YHfNi (P4/nmm)

The starting structure is a calculated one from the Alexandria database (agm005700855).

How was it computed?
Our DFT code relaxed the cell in r2SCAN, with our DFT code's soft PAW datasets, plane waves to 500 eV, Gaussian smearing of 0.1 eV. That geometry also served for the hybrid HSE06 (our DFT code). A copy was also relaxed with PBEsol (our DFT code) and the machine-learned potential MACE-MPA-0.

Computing times, on virtual CPUs of a shared Intel Xeon server
Method | k-points | One run
r2SCAN (our DFT code) | 8×8×6 | 2.6 min on 1 CPU
r2SCAN (VASP) | 8×8×6 | not given
PBEsol (our DFT code) | 8×8×6 | 84 s on 2 CPUs
r2SCAN+rVV10 (our DFT code) | 8×8×6 | 2.5 min on 1 CPU
HSE06 (our DFT code) | 8×8×6 | 5 min on 8 CPUs
HSE12 (our DFT code) | 8×8×6 | 4.7 min on 8 CPUs
MACE-MPA-0 | n/a | under 1 s on 1 CPU
One run is the wall time to compute the 6-atom cell from scratch, at fixed geometry with those k-points, plus any analysis of its bands, orbitals and charges, which differs between methods.

The properties listed below are for a state with no moment on Ni. HSE06 tends to make a metal's bands too wide and its moments too large, so a GGA is often nearer to measurement. The density of states is a broadened average over interpolated bands, and can be 20% or more from the value at the Fermi level itself.

Where are the atoms?
The crystal is tetragonal (P4/nmm). Its primitive cell in fractional coordinates:
a, b, c = 4.494, 4.494, 6.385 Å; α, β, γ = 90°, 90°, 90°
Ni 0.5 0 0.8047
Ni 0 0.5 0.1953
Y 0.5 0 0.3826
Y 0 0.5 0.6174
Hf 0 0 0
Hf 0.5 0.5 0

What does the calculation predict?
Property | r2SCAN | HSE06 | PBEsol | MACE-MPA-0
Formation energy (eV/atom) | −0.328 | n/a | −0.318 | −0.329
Volume per atom (Å³) | 21.49 | n/a | 20.90 | 21.82
Bulk modulus (GPa) | n/a | n/a | 93 | 79
Density of states at E_F (states/eV per atom) | 0.94 | 0.79 | 0.94 | n/a
Shear modulus (GPa) | n/a | n/a | 37 | 30
Debye temperature from elasticity (K) | n/a | n/a | 251 | 228
Highest phonon at Γ (cm⁻¹) | n/a | n/a | 204 | 185

It has no band gap in r2SCAN. It has none in HSE06 or HSE12 either.

What is known of its stability?
At 0 K, PBEsol finds no imaginary vibration at the zone centre, though MACE-MPA-0 finds it unstable, with imaginary vibration in a supercell of 48 atoms (down to 29i cm⁻¹).